Relaxed structures: Ga4TeSe2S

Biaxial strain was applied to Ga4TeSe2S in the (0001) plane. Positive strain is tensile. The atoms and the rest of the lattice relaxed, so that the only stress is the imposed one.

Ga4TeSe2S (P3m1), -1.2% biaxial strain in the (0001) plane, relaxed in PBE+D3(BJ):
{"group": "P3m1", "cell": {"a": 3.767, "c": 16.016}, "sites": [["Ga", "1a", 0, 0, 0.4307], ["Ga", "1a", 0, 0, 0.5832], ["Ga", "1b", "1/3", "2/3", 0.0629], ["Ga", "1b", "1/3", "2/3", 0.9107], ["S", "1a", 0, 0, 0.8477], ["Se", "1c", "2/3", "1/3", 0.3567], ["Se", "1c", "2/3", "1/3", 0.6565], ["Te", "1a", 0, 0, 0.1515]]}

Ga4TeSe2S (P3m1), -2.4% biaxial strain in the (0001) plane, relaxed in PBE+D3(BJ):
{"group": "P3m1", "cell": {"a": 3.721, "c": 16.13}, "sites": [["Ga", "1a", 0, 0, 0.4312], ["Ga", "1a", 0, 0, 0.5825], ["Ga", "1b", "1/3", "2/3", 0.0624], ["Ga", "1b", "1/3", "2/3", 0.9114], ["S", "1a", 0, 0, 0.8476], ["Se", "1c", "2/3", "1/3", 0.3565], ["Se", "1c", "2/3", "1/3", 0.6566], ["Te", "1a", 0, 0, 0.1518]]}

Ga4TeSe2S (P3m1), -3.6% biaxial strain in the (0001) plane, relaxed in PBE+D3(BJ):
{"group": "P3m1", "cell": {"a": 3.676, "c": 16.24}, "sites": [["Ga", "1a", 0, 0, 0.4317], ["Ga", "1a", 0, 0, 0.5819], ["Ga", "1b", "1/3", "2/3", 0.0619], ["Ga", "1b", "1/3", "2/3", 0.9121], ["S", "1a", 0, 0, 0.8473], ["Se", "1c", "2/3", "1/3", 0.3562], ["Se", "1c", "2/3", "1/3", 0.6568], ["Te", "1a", 0, 0, 0.1521]]}

Ga4TeSe2S (P3m1), -3.6% biaxial strain in the (0001) plane, other dimensions held, relaxed in PBE+D3(BJ):
{"group": "P3m1", "cell": {"a": 3.676, "c": 15.896}, "sites": [["Ga", "1a", 0, 0, 0.4307], ["Ga", "1a", 0, 0, 0.5835], ["Ga", "1b", "1/3", "2/3", 0.0627], ["Ga", "1b", "1/3", "2/3", 0.9104], ["S", "1a", 0, 0, 0.8446], ["Se", "1c", "2/3", "1/3", 0.3539], ["Se", "1c", "2/3", "1/3", 0.6596], ["Te", "1a", 0, 0, 0.1545]]}
